Relaxed structures: SnGe

Films of SnGe with (10-10) faces were cut to different thicknesses. Hydrogen caps every broken bond. The in-plane lattice was held at the bulk's, and all atoms relaxed.

The (10-10) surface of SnGe (P-3m1), 3.7 Å film, hydrogen-capped, relaxed in PBEsol:
8
Lattice="4.2872 0 0 0 7.2086 0 0 0 17.3799" pbc="T T F"
H 2.144 3.513 6.399
H 2.144 7.092 6.725
Sn 2.144 3.032 8.056
Ge 2.144 0.405 8.186
Ge 0 6.804 9.194
Sn 0 4.177 9.324
H 0 0.117 10.655
H 0 3.696 10.981

The (10-10) surface of SnGe (P-3m1), 3.7 Å film, hydrogen-capped, relaxed in r2SCAN:
8
Lattice="4.3131 0 0 0 7.2066 0 0 0 17.3799" pbc="T T F"
H 2.157 3.514 6.403
H 2.157 7.086 6.738
Sn 2.157 3.034 8.054
Ge 2.157 0.403 8.185
Ge 0 6.803 9.195
Sn 0 4.172 9.326
H 0 0.121 10.642
H 0 3.692 10.977

The (10-10) surface of SnGe (P-3m1), 7.4 Å film, hydrogen-capped, relaxed in PBEsol:
12
Lattice="4.2872 0 0 0 7.2086 0 0 0 21.087" pbc="T T F"
H 2.144 3.392 6.25
H 2.144 6.993 6.897
Sn 2.144 3.049 7.946
Ge 2.144 0.428 8.315
Sn 0 4.191 9.272
Ge 0 6.853 9.373
Ge 0 0.356 11.714
Sn 0 3.018 11.815
Ge 2.144 6.781 12.772
Sn 2.144 4.159 13.141
H 2.144 0.216 14.19
H 2.144 3.817 14.837

The (10-10) surface of SnGe (P-3m1), 7.4 Å film, hydrogen-capped, relaxed in r2SCAN:
12
Lattice="4.3131 0 0 0 7.2066 0 0 0 21.087" pbc="T T F"
H 2.157 3.385 6.246
H 2.157 6.987 6.906
Sn 2.157 3.052 7.936
Ge 2.157 0.426 8.309
Sn 0 4.18 9.261
Ge 0 6.847 9.372
Ge 0 0.36 11.715
Sn 0 3.026 11.826
Ge 2.157 6.781 12.778
Sn 2.157 4.154 13.151
H 2.157 0.22 14.181
H 2.157 3.821 14.841

The (10-10) surface of SnGe (P-3m1), 11.1 Å film, hydrogen-capped, relaxed in PBEsol:
16
Lattice="4.2872 0 0 0 7.2086 0 0 0 24.7942" pbc="T T F"
H 2.144 3.29 6.16
H 2.144 6.945 7.03
Sn 2.144 3.048 7.874
Ge 2.144 0.451 8.419
Sn 0 4.224 9.172
Ge 0 6.873 9.483
Sn 0 3.044 11.699
Ge 0 0.376 11.845
Ge 2.144 6.832 12.949
Sn 2.144 4.165 13.095
Ge 2.144 0.336 15.311
Sn 2.144 2.985 15.622
Ge 0 6.758 16.376
Sn 0 4.16 16.92
H 0 0.264 17.764
H 0 3.919 18.634

The (10-10) surface of SnGe (P-3m1), 11.1 Å film, hydrogen-capped, relaxed in r2SCAN:
16
Lattice="4.3131 0 0 0 7.2066 0 0 0 24.7942" pbc="T T F"
H 2.157 3.284 6.151
H 2.157 6.94 7.03
Sn 2.157 3.052 7.859
Ge 2.157 0.449 8.402
Sn 0 4.21 9.155
Ge 0 6.863 9.472
Sn 0 3.053 11.707
Ge 0 0.379 11.836
Ge 2.157 6.828 12.958
Sn 2.157 4.154 13.087
Ge 2.157 0.343 15.322
Sn 2.157 2.997 15.639
Ge 0 6.757 16.392
Sn 0 4.154 16.936
H 0 0.266 17.764
H 0 3.923 18.643
